Relaxed structures: Cr3NAs

Films of Cr3NAs with (100) faces were cut to different thicknesses. Each has the bulk's composition, and bare surfaces. The in-plane lattice was held at the bulk's, and all atoms relaxed.

Cr3NAs (I4/mcm), spin-polarized, relaxed in r2SCAN:
{"group": "I4/mcm", "cell": {"a": 5.309, "c": 8.107}, "sites": [["As", "4b", 0, 0.5, 0.25], ["Cr", "4a", 0, 0, 0.25], ["Cr", "8h", 0.1803, 0.3197, 0.5], ["N", "4c", 0, 0, 0]]}

Cr3NAs (I4/mcm), spin-polarized, relaxed in PBEsol (doubtful):
{"group": "I4/mcm", "cell": {"a": 5.256, "c": 7.893}, "sites": [["As", "4b", 0, 0.5, 0.25], ["Cr", "4a", 0, 0, 0.25], ["Cr", "8h", 0.1785, 0.3215, 0.5], ["N", "4c", 0, 0, 0]]}

Cr3NAs (I4/mcm), spin-polarized, relaxed in r2SCAN+rVV10:
{"group": "I4/mcm", "cell": {"a": 5.293, "c": 8.069}, "sites": [["As", "4b", 0, 0.5, 0.25], ["Cr", "4a", 0, 0, 0.25], ["Cr", "8h", 0.1806, 0.3194, 0.5], ["N", "4c", 0, 0, 0]]}

The (100) surface of Cr3NAs (I4/mcm), 5.3 Å film, spin-polarized, relaxed in r2SCAN (doubtful):
20
Lattice="8.107 0 0 0 5.3091 0 0 0 17.5042" pbc="T T F"
Cr 4.054 1.161 6.512
Cr 0 4.148 6.512
As 2.027 0 6.939
As 6.08 0 6.939
N 0 2.586 7.56
N 4.054 2.723 7.56
Cr 2.027 2.655 7.791
Cr 6.08 2.655 7.791
Cr 0 0.791 8.19
Cr 4.054 4.518 8.19
Cr 4.054 1.863 9.314
Cr 0 3.446 9.314
Cr 2.027 0 9.713
Cr 6.08 0 9.713
N 4.054 0.068 9.944
N 0 5.241 9.944
As 2.027 2.655 10.565
As 6.08 2.655 10.565
Cr 0 1.494 10.993
Cr 4.054 3.815 10.993

The (100) surface of Cr3NAs (I4/mcm), 5.3 Å film, spin-polarized, relaxed in PBEsol (doubtful):
20
Lattice="7.8933 0 0 0 5.2563 0 0 0 17.5042" pbc="T T F"
Cr 3.947 1.177 6.667
Cr 0 4.08 6.667
As 1.973 0 6.889
As 5.92 0 6.889
N 0 2.534 7.623
N 3.947 2.722 7.623
Cr 1.973 2.628 8.004
Cr 5.92 2.628 8.004
Cr 0 0.74 8.184
Cr 3.947 4.516 8.184
Cr 3.947 1.888 9.32
Cr 0 3.369 9.32
Cr 1.973 0 9.5
Cr 5.92 0 9.5
N 3.947 0.094 9.881
N 0 5.162 9.881
As 1.973 2.628 10.615
As 5.92 2.628 10.615
Cr 0 1.451 10.838
Cr 3.947 3.805 10.838

The (100) surface of Cr3NAs (I4/mcm), 5.3 Å film, spin-polarized, relaxed in r2SCAN+rVV10 (doubtful):
20
Lattice="8.0719 0 0 0 5.292 0 0 0 17.5042" pbc="T T F"
Cr 4.036 1.163 6.506
Cr 0 4.129 6.506
As 2.018 0 6.944
As 6.054 0 6.944
N 0 2.571 7.557
N 4.036 2.721 7.557
Cr 2.018 2.646 7.801
Cr 6.054 2.646 7.801
Cr 0 0.784 8.195
Cr 4.036 4.508 8.195
Cr 4.036 1.862 9.309
Cr 0 3.43 9.309
Cr 2.018 0 9.703
Cr 6.054 0 9.703
N 4.036 0.075 9.947
N 0 5.217 9.947
As 2.018 2.646 10.561
As 6.054 2.646 10.561
Cr 0 1.483 10.998
Cr 4.036 3.809 10.998

The (100) surface of Cr3NAs (I4/mcm), 7.9 Å film, spin-polarized, relaxed in r2SCAN (doubtful):
30
Lattice="8.107 0 0 0 5.3091 0 0 0 20.1323" pbc="T T F"
Cr 4.054 1.067 6.356
Cr 0 4.242 6.356
As 2.027 0 7.054
As 6.08 0 7.054
N 4.054 2.616 7.394
N 0 2.693 7.394
Cr 2.027 2.655 7.511
Cr 6.08 2.655 7.511
Cr 0 0.921 8.274
Cr 4.054 4.388 8.274
Cr 4.054 1.722 9.109
Cr 0 3.587 9.109
N 0 0 10.066
Cr 2.027 0 10.066
N 4.054 0 10.066
Cr 6.08 0 10.066
As 2.027 2.655 10.066
As 6.08 2.655 10.066
Cr 0 1.722 11.023
Cr 4.054 3.587 11.023
Cr 4.054 0.921 11.858
Cr 0 4.388 11.858
Cr 2.027 2.655 12.621
Cr 6.08 2.655 12.621
N 0 2.616 12.739
N 4.054 2.693 12.739
As 2.027 0 13.078
As 6.08 0 13.078
Cr 0 1.067 13.776
Cr 4.054 4.242 13.776

The (100) surface of Cr3NAs (I4/mcm), 7.9 Å film, spin-polarized, relaxed in PBEsol (doubtful):
30
Lattice="7.8933 0 0 0 5.2563 0 0 0 20.1323" pbc="T T F"
Cr 3.947 1.055 6.618
Cr 0 4.202 6.618
As 1.973 0 7.279
As 5.92 0 7.279
N 0 2.562 7.419
N 3.947 2.695 7.419
Cr 1.973 2.628 7.611
Cr 5.92 2.628 7.611
Cr 0 0.9 8.369
Cr 3.947 4.356 8.369
Cr 3.947 1.72 9.134
Cr 0 3.536 9.134
N 0 0 10.066
Cr 1.973 0 10.066
N 3.947 0 10.066
Cr 5.92 0 10.066
As 1.973 2.628 10.066
As 5.92 2.628 10.066
Cr 0 1.72 10.999
Cr 3.947 3.536 10.999
Cr 3.947 0.9 11.763
Cr 0 4.356 11.763
Cr 1.973 2.628 12.521
Cr 5.92 2.628 12.521
N 3.947 2.562 12.713
N 0 2.695 12.713
As 1.973 0 12.854
As 5.92 0 12.854
Cr 0 1.055 13.514
Cr 3.947 4.202 13.514

The (100) surface of Cr3NAs (I4/mcm), 7.9 Å film, spin-polarized, relaxed in r2SCAN+rVV10 (doubtful):
30
Lattice="8.0719 0 0 0 5.292 0 0 0 20.1323" pbc="T T F"
Cr 4.036 1.059 6.356
Cr 0 4.233 6.356
As 2.018 0 7.088
As 6.054 0 7.088
N 4.036 2.61 7.388
N 0 2.682 7.388
Cr 2.018 2.646 7.519
Cr 6.054 2.646 7.519
Cr 0 0.926 8.288
Cr 4.036 4.366 8.288
Cr 4.036 1.714 9.104
Cr 0 3.578 9.104
N 0 0 10.066
Cr 2.018 0 10.066
N 4.036 0 10.066
Cr 6.054 0 10.066
As 2.018 2.646 10.066
As 6.054 2.646 10.066
Cr 0 1.714 11.028
Cr 4.036 3.578 11.028
Cr 4.036 0.926 11.844
Cr 0 4.366 11.844
Cr 2.018 2.646 12.613
Cr 6.054 2.646 12.613
N 0 2.61 12.744
N 4.036 2.682 12.744
As 2.018 0 13.044
As 6.054 0 13.044
Cr 0 1.059 13.776
Cr 4.036 4.233 13.776

The (100) surface of Cr3NAs (I4/mcm), 10.5 Å film, spin-polarized, relaxed in r2SCAN (doubtful):
40
Lattice="8.107 0 0 0 5.3091 0 0 0 22.7603" pbc="T T F"
Cr 4.054 1.051 6.248
Cr 0 4.258 6.248
As 2.027 0 7.035
As 6.08 0 7.035
N 4.054 2.648 7.266
N 0 2.661 7.266
Cr 2.027 2.655 7.378
Cr 6.08 2.655 7.378
Cr 0 0.98 8.272
Cr 4.054 4.329 8.272
Cr 4.054 1.729 8.973
Cr 0 3.58 8.973
Cr 2.027 0 9.727
Cr 6.08 0 9.727
N 0 0.006 9.972
As 2.027 2.655 10.01
As 6.08 2.655 10.01
N 4.054 5.304 9.972
Cr 0 1.67 11.018
Cr 4.054 3.639 11.018
Cr 4.054 0.984 11.742
Cr 0 4.325 11.742
As 2.027 0 12.75
As 6.08 0 12.75
N 4.054 2.649 12.788
N 0 2.66 12.788
Cr 2.027 2.655 13.033
Cr 6.08 2.655 13.033
Cr 0 0.926 13.788
Cr 4.054 4.383 13.788
Cr 4.054 1.674 14.488
Cr 0 3.635 14.488
Cr 2.027 0 15.382
Cr 6.08 0 15.382
N 0 0.007 15.494
N 4.054 5.302 15.494
As 2.027 2.655 15.725
As 6.08 2.655 15.725
Cr 0 1.603 16.512
Cr 4.054 3.706 16.512

The (100) surface of Cr3NAs (I4/mcm), 10.5 Å film, spin-polarized, relaxed in PBEsol (doubtful):
40
Lattice="7.8933 0 0 0 5.2563 0 0 0 22.7603" pbc="T T F"
Cr 3.947 1.101 6.688
Cr 0 4.156 6.688
As 1.973 0 7.149
As 5.92 0 7.149
N 0 2.513 7.474
N 3.947 2.743 7.474
Cr 1.973 2.628 7.697
Cr 5.92 2.628 7.697
Cr 0 0.815 8.309
Cr 3.947 4.441 8.309
Cr 3.947 1.757 9.168
Cr 0 3.5 9.168
Cr 1.973 0 9.949
Cr 5.92 0 9.949
N 3.947 0.025 10.014
N 0 5.232 10.014
As 1.973 2.628 10.199
As 5.92 2.628 10.199
Cr 0 1.633 11.059
Cr 3.947 3.624 11.059
Cr 3.947 0.996 11.701
Cr 0 4.261 11.701
As 1.973 0 12.562
As 5.92 0 12.562
N 0 2.603 12.746
N 3.947 2.653 12.746
Cr 1.973 2.628 12.811
Cr 5.92 2.628 12.811
Cr 0 0.872 13.592
Cr 3.947 4.385 13.592
Cr 3.947 1.813 14.452
Cr 0 3.443 14.452
Cr 1.973 0 15.063
Cr 5.92 0 15.063
N 3.947 0.115 15.287
N 0 5.142 15.287
As 1.973 2.628 15.612
As 5.92 2.628 15.612
Cr 0 1.528 16.072
Cr 3.947 3.729 16.072

The (100) surface of Cr3NAs (I4/mcm), 10.5 Å film, spin-polarized, relaxed in r2SCAN+rVV10 (doubtful):
40
Lattice="8.0719 0 0 0 5.292 0 0 0 22.7603" pbc="T T F"
Cr 4.036 1.043 6.254
Cr 0 4.249 6.254
As 2.018 0 7.062
As 6.054 0 7.062
N 4.036 2.637 7.271
N 0 2.655 7.271
Cr 2.018 2.646 7.395
Cr 6.054 2.646 7.395
Cr 0 0.982 8.29
Cr 4.036 4.31 8.29
Cr 4.036 1.718 8.977
Cr 0 3.574 8.977
Cr 2.018 0 9.739
Cr 6.054 0 9.739
N 0 0.007 9.983
As 2.018 2.646 10.015
As 6.054 2.646 10.015
N 4.036 5.285 9.983
Cr 0 1.67 11.02
Cr 4.036 3.622 11.02
Cr 4.036 0.976 11.741
Cr 0 4.316 11.741
As 2.018 0 12.745
As 6.054 0 12.745
N 4.036 2.639 12.777
N 0 2.653 12.777
Cr 2.018 2.646 13.021
Cr 6.054 2.646 13.021
Cr 0 0.928 13.783
Cr 4.036 4.364 13.783
Cr 4.036 1.664 14.471
Cr 0 3.628 14.471
Cr 2.018 0 15.365
Cr 6.054 0 15.365
N 0 0.009 15.49
N 4.036 5.283 15.49
As 2.018 2.646 15.698
As 6.054 2.646 15.698
Cr 0 1.603 16.506
Cr 4.036 3.689 16.506
